MgAc4HgGe2 (R-3m)

This crystal was derived from LiAc4HgGe2 (R-3m; itself made from LiAc2Si by substitution) by replacing Li by Mg.

We optimised the atoms and lattice with plane-wave r2SCAN, keeping the symmetry. For comparison we relaxed it with PBEsol and the machine-learned potential PET-OMat-S.

Computing times, on virtual CPUs of a shared Intel Xeon (Granite Rapids) server
Method | k-points | One run
r2SCAN | 8×8×8 | 2.2 min on 6 CPUs
PBEsol | 8×8×8 | 2.3 min on 4 CPUs
PET-OMat-S | n/a | under 1 s on 1 CPU
One run is the wall time to compute the 8-atom cell from scratch, at fixed geometry with those k-points, plus any analysis of its bands, orbitals and charges, which differs between methods.

The density of states is a broadened average over interpolated bands, and can be 20% or more from the value at the Fermi level itself.

The crystal is trigonal (R-3m). Its primitive cell in extended XYZ format, in Å:
8
Lattice="0 2.8154 4.8765 0 2.8154 -4.8765 -9.1944 -2.8154 1.6255" pbc="T T T"
Mg -4.597 0 3.251
Ge -2.376 2.815 1.625
Ge -6.819 0 0
Hg 0 0 0
Ac -8.12 0 3.251
Ac -1.074 2.815 -1.625
Ac -3.372 0 0
Ac -5.822 2.815 1.625

Method | Formation energy (eV/atom) | Volume per atom (Å³) | Bulk modulus (GPa) | Density of states at E_F (states/eV per atom)
r2SCAN | −0.451 | 31.56 | n/a | 0.86
PBEsol | −0.428 | 30.05 | n/a | 0.97
PET-OMat-S | −0.400 | 31.64 | 42 | n/a

It has no band gap in r2SCAN, and the states at the Fermi level are mainly Ac d.

At 0 K, PET-OMat-S finds no imaginary vibration in a supercell of 32 atoms.